Relaxed structures: Ti2Ni9Sb

One point defect at a time was put into Ti2Ni9Sb: Ni vacancy (site 2 of 4); B interstitial. The perfect cell has 48 atoms. Its lattice was held, and the atoms relaxed.

Ti2Ni9Sb (P4/mmm), relaxed in r2SCAN:
{"group": "P4/mmm", "cell": {"a": 3.617, "c": 10.81}, "sites": [["Ni", "1c", 0.5, 0.5, 0], ["Ni", "2e", 0, 0.5, 0.5], ["Ni", "2h", 0.5, 0.5, 0.3367], ["Ni", "4i", 0, 0.5, 0.1757], ["Sb", "1a", 0, 0, 0], ["Ti", "2g", 0, 0, 0.3376]]}

Ti2Ni9Sb (P4/mmm), relaxed in PBEsol:
{"group": "P4/mmm", "cell": {"a": 3.604, "c": 10.776}, "sites": [["Ni", "1c", 0.5, 0.5, 0], ["Ni", "2e", 0, 0.5, 0.5], ["Ni", "2h", 0.5, 0.5, 0.3368], ["Ni", "4i", 0, 0.5, 0.1758], ["Sb", "1a", 0, 0, 0], ["Ti", "2g", 0, 0, 0.3376]]}

Ti2Ni9Sb (P4/mmm), relaxed in r2SCAN+rVV10:
{"group": "P4/mmm", "cell": {"a": 3.606, "c": 10.773}, "sites": [["Ni", "1c", 0.5, 0.5, 0], ["Ni", "2e", 0, 0.5, 0.5], ["Ni", "2h", 0.5, 0.5, 0.3367], ["Ni", "4i", 0, 0.5, 0.1755], ["Sb", "1a", 0, 0, 0], ["Ti", "2g", 0, 0, 0.3376]]}

A neutral Ni vacancy (site 2 of 4) in Ti2Ni9Sb (P4/mmm), 48-atom cell, relaxed in r2SCAN:
{"group": "Immm", "cell": {"a": 7.235, "b": 7.235, "c": 21.621}, "sites": [["Ni", "2b", 0, 0.5, 0.5], ["Ni", "2c", 0, 0, 0.5], ["Ni", "2d", 0, 0.5, 0], ["Ni", "4i", 0, 0, 0.1606], ["Ni", "4i", 0, 0, 0.3377], ["Ni", "4j", 0, 0.5, 0.1629], ["Ni", "4j", 0, 0.5, 0.3395], ["Ni", "8l", 0, 0.2488, 0.2503], ["Ni", "8l", 0, 0.2515, 0.4186], ["Ni", "8l", 0, 0.2521, 0.0812], ["Ni", "8n", 0.2484, 0.2477, 0.5], ["Ni", "16o", 0.2496, 0.2482, 0.1614], ["Sb", "8m", 0.2492, 0.5, 0.2501], ["Ti", "8m", 0.2416, 0, 0.0783], ["Ti", "8m", 0.2484, 0, 0.4183]]}

A neutral Ni vacancy (site 2 of 4) in Ti2Ni9Sb (P4/mmm), 48-atom cell, relaxed in PBEsol:
{"group": "Immm", "cell": {"a": 7.208, "b": 7.208, "c": 21.552}, "sites": [["Ni", "2b", 0, 0.5, 0.5], ["Ni", "2c", 0, 0, 0.5], ["Ni", "2d", 0, 0.5, 0], ["Ni", "4i", 0, 0, 0.1606], ["Ni", "4i", 0, 0, 0.3377], ["Ni", "4j", 0, 0.5, 0.1628], ["Ni", "4j", 0, 0.5, 0.3396], ["Ni", "8l", 0, 0.2489, 0.2503], ["Ni", "8l", 0, 0.2515, 0.4187], ["Ni", "8l", 0, 0.252, 0.081], ["Ni", "8n", 0.2486, 0.2476, 0.5], ["Ni", "16o", 0.2496, 0.2482, 0.1614], ["Sb", "8m", 0.2491, 0.5, 0.2501], ["Ti", "8m", 0.2415, 0, 0.0782], ["Ti", "8m", 0.2484, 0, 0.4183]]}

A neutral Ni vacancy (site 2 of 4) in Ti2Ni9Sb (P4/mmm), 48-atom cell, relaxed in r2SCAN+rVV10:
{"group": "Immm", "cell": {"a": 7.212, "b": 7.212, "c": 21.546}, "sites": [["Ni", "2a", 0, 0, 0], ["Ni", "2c", 0, 0, 0.5], ["Ni", "2d", 0, 0.5, 0], ["Ni", "4i", 0, 0, 0.1606], ["Ni", "4i", 0, 0, 0.337], ["Ni", "4j", 0, 0.5, 0.1624], ["Ni", "4j", 0, 0.5, 0.3392], ["Ni", "8l", 0, 0.248, 0.4189], ["Ni", "8l", 0, 0.2484, 0.0814], ["Ni", "8l", 0, 0.2511, 0.2497], ["Ni", "8n", 0.2485, 0.2522, 0], ["Ni", "16o", 0.2496, 0.2518, 0.3385], ["Sb", "8m", 0.2491, 0, 0.2499], ["Ti", "8m", 0.2413, 0.5, 0.4218], ["Ti", "8m", 0.2484, 0.5, 0.0817]]}

A neutral B interstitial in Ti2Ni9Sb (P4/mmm), 48-atom cell, relaxed in r2SCAN:
{"group": "I4mm", "cell": {"a": 7.235, "c": 21.621}, "sites": [["B", "2a", 0, 0, 0.6602], ["Ni", "2a", 0, 0, 0.0806], ["Ni", "2a", 0, 0, 0.2502], ["Ni", "2a", 0, 0, 0.42], ["Ni", "2a", 0, 0, 0.5738], ["Ni", "2a", 0, 0, 0.7516], ["Ni", "2a", 0, 0, 0.9184], ["Ni", "4b", 0, 0.5, 0.0802], ["Ni", "4b", 0, 0.5, 0.2522], ["Ni", "4b", 0, 0.5, 0.4189], ["Ni", "8d", 0, 0.2473, 0.1612], ["Ni", "8d", 0, 0.249, 0.3396], ["Ni", "8d", 0, 0.2495, 0.9996], ["Ni", "8d", 0, 0.2513, 0.8387], ["Ni", "8d", 0, 0.2531, 0.4995], ["Ni", "8d", 0, 0.265, 0.6635], ["Sb", "8c", 0.2475, 0.2475, 0.2519], ["Ti", "8c", 0.2465, 0.2465, 0.0802], ["Ti", "8c", 0.2498, 0.2498, 0.9179]]}

A neutral B interstitial in Ti2Ni9Sb (P4/mmm), 48-atom cell, relaxed in PBEsol:
{"group": "I4mm", "cell": {"a": 7.208, "c": 21.552}, "sites": [["B", "2a", 0, 0, 0.6607], ["Ni", "2a", 0, 0, 0.0804], ["Ni", "2a", 0, 0, 0.2502], ["Ni", "2a", 0, 0, 0.4199], ["Ni", "2a", 0, 0, 0.5738], ["Ni", "2a", 0, 0, 0.7522], ["Ni", "2a", 0, 0, 0.9184], ["Ni", "4b", 0, 0.5, 0.0801], ["Ni", "4b", 0, 0.5, 0.2522], ["Ni", "4b", 0, 0.5, 0.4189], ["Ni", "8d", 0, 0.247, 0.1611], ["Ni", "8d", 0, 0.2489, 0.3396], ["Ni", "8d", 0, 0.2495, 0.9996], ["Ni", "8d", 0, 0.2514, 0.8387], ["Ni", "8d", 0, 0.253, 0.4995], ["Ni", "8d", 0, 0.2657, 0.6635], ["Sb", "8c", 0.2476, 0.2476, 0.2518], ["Ti", "8c", 0.2468, 0.2468, 0.0802], ["Ti", "8c", 0.2498, 0.2498, 0.9179]]}

A neutral B interstitial in Ti2Ni9Sb (P4/mmm), 48-atom cell, relaxed in r2SCAN+rVV10:
{"group": "I4mm", "cell": {"a": 7.212, "c": 21.546}, "sites": [["B", "2a", 0, 0, 0.6603], ["Ni", "2a", 0, 0, 0.0806], ["Ni", "2a", 0, 0, 0.2502], ["Ni", "2a", 0, 0, 0.4199], ["Ni", "2a", 0, 0, 0.5737], ["Ni", "2a", 0, 0, 0.7519], ["Ni", "2a", 0, 0, 0.9184], ["Ni", "4b", 0, 0.5, 0.0802], ["Ni", "4b", 0, 0.5, 0.2522], ["Ni", "4b", 0, 0.5, 0.4189], ["Ni", "8d", 0, 0.2472, 0.1613], ["Ni", "8d", 0, 0.249, 0.3395], ["Ni", "8d", 0, 0.2495, 0.9996], ["Ni", "8d", 0, 0.2513, 0.8386], ["Ni", "8d", 0, 0.2531, 0.4994], ["Ni", "8d", 0, 0.2654, 0.6636], ["Sb", "8c", 0.2475, 0.2475, 0.2518], ["Ti", "8c", 0.2467, 0.2467, 0.0803], ["Ti", "8c", 0.2498, 0.2498, 0.9179]]}
